V2Nb4C3 (P-3m1)

This crystal was built from Ta2Nb4C3 (P-3m1; itself made from Nb2C by substitution) by replacing Ta by V.

Method
PBE: plane-wave DFT (VASP), gave the structure
PET-OMat-S: machine-learned potential, relaxed for itself
r2SCAN: meta-GGA DFT (VASP), relaxed for itself

Computing times, on virtual CPUs of a shared server
Method | k-points | One run
PBE (VASP) | 12×12×2 | 3.4 min on 1 CPU
r2SCAN (VASP) | 12×12×2 | 2.4 min on 4 CPUs
PET-OMat-S | n/a | under 1 s on 1 CPU
One run is the wall time to compute the 9-atom cell from scratch, at fixed geometry with those k-points, plus any analysis of its bands, orbitals and charges, which differs between methods.

The density of states is a broadened average over interpolated bands, and can be 20% or more from the value at the Fermi level itself. In a related crystal, the density of states at E_F still moved on a denser k-mesh. The formation energy's elemental references include diamond-cubic C.

Structure
The crystal is trigonal (P-3m1). Its primitive cell in POSCAR format:
V2Nb4C3
1.0
2.6584 0 -1.5348
-2.6584 0 -1.5348
0 14.485 0
C Nb V
3 4 2
Direct
0 0 0.8495
0 0 0.1505
0 0 0.5
0.6667 0.3333 0.4125
0.3333 0.6667 0.2393
0.6667 0.3333 0.7607
0.3333 0.6667 0.5875
0.6667 0.3333 0.077
0.3333 0.6667 0.923

Properties
Formation energy (eV/atom): PBE gives −0.493, PET-OMat-S gives −0.462
Volume per atom (Å³): PBE gives 13.13, PET-OMat-S gives 13.18, r2SCAN gives 13.20
Bulk modulus (GPa): PET-OMat-S gives 208
Density of states at E_F (states/eV per atom): PBE gives 0.54, r2SCAN gives 0.43

It has no band gap in PBE, and the states at the Fermi level are mainly V d and Nb d.

Stability
At 0 K, PET-OMat-S finds no imaginary vibration in a supercell of 36 atoms.